Relaxed structures: TaRuCo2

In TaRuCo2, every Ta atom was replaced by Nb or Mo. Each began in the structure of TaRuCo2, and the atoms and the lattice relaxed within its symmetry.

MoRuCo2 (P4/mmm), relaxed in PBE (GPAW):
{"group": "P4/mmm", "cell": {"a": 3.671, "c": 3.711}, "sites": [["Co", "2e", 0, 0.5, 0.5], ["Mo", "1a", 0, 0, 0], ["Ru", "1c", 0.5, 0.5, 0]]}

MoRuCo2 (P4/mmm), relaxed in r2SCAN (our DFT code):
{"group": "P4/mmm", "cell": {"a": 3.635, "c": 3.692}, "sites": [["Co", "2e", 0, 0.5, 0.5], ["Mo", "1a", 0, 0, 0], ["Ru", "1c", 0.5, 0.5, 0]]}

MoRuCo2 (P4/mmm), held on the lattice of TaRuCo2, spin-polarized, relaxed in PBEsol (our DFT code):
{"group": "P4/mmm", "cell": {"a": 3.696, "c": 3.668}, "sites": [["Co", "2e", 0, 0.5, 0.5], ["Mo", "1a", 0, 0, 0], ["Ru", "1c", 0.5, 0.5, 0]]}

MoRuCo2 (P4/mmm), held on the lattice of TaRuCo2, spin-polarized, relaxed in PBE (GPAW):
{"group": "P4/mmm", "cell": {"a": 3.742, "c": 3.721}, "sites": [["Co", "2e", 0, 0.5, 0.5], ["Mo", "1a", 0, 0, 0], ["Ru", "1c", 0.5, 0.5, 0]]}

MoRuCo2 (P4/mmm), held on the lattice of TaRuCo2, spin-polarized, relaxed in r2SCAN (our DFT code) (doubtful):
{"group": "P4/mmm", "cell": {"a": 3.703, "c": 3.696}, "sites": [["Co", "2e", 0, 0.5, 0.5], ["Mo", "1a", 0, 0, 0], ["Ru", "1c", 0.5, 0.5, 0]]}
